Relaxed structures: Ba2SrO3

Hydrostatic pressure was applied to Ba2SrO3. The atoms and the lattice relaxed at each pressure.

Ba2SrO3 (P-3m1), at 1 GPa, relaxed in PBE (VASP):
{"group": "P-3m1", "cell": {"a": 3.853, "c": 9.474}, "sites": [["Ba", "2d", "1/3", "2/3", 0.1736], ["O", "1a", 0, 0, 0], ["O", "2d", "1/3", "2/3", 0.6529], ["Sr", "1b", 0, 0, 0.5]]}

Ba2SrO3 (P-3m1), at 2 GPa, relaxed in PBE (VASP):
{"group": "P-3m1", "cell": {"a": 3.837, "c": 9.436}, "sites": [["Ba", "2d", "1/3", "2/3", 0.1737], ["O", "1a", 0, 0, 0], ["O", "2d", "1/3", "2/3", 0.6526], ["Sr", "1b", 0, 0, 0.5]]}

Ba2SrO3 (P-3m1), at 3 GPa, relaxed in PBE (VASP):
{"group": "P-3m1", "cell": {"a": 3.821, "c": 9.4}, "sites": [["Ba", "2d", "1/3", "2/3", 0.1738], ["O", "1a", 0, 0, 0], ["O", "2d", "1/3", "2/3", 0.6524], ["Sr", "1b", 0, 0, 0.5]]}

Ba2SrO3 (P-3m1), at 4 GPa, relaxed in PBE (VASP):
{"group": "P-3m1", "cell": {"a": 3.806, "c": 9.366}, "sites": [["Ba", "2d", "1/3", "2/3", 0.1739], ["O", "1a", 0, 0, 0], ["O", "2d", "1/3", "2/3", 0.6522], ["Sr", "1b", 0, 0, 0.5]]}
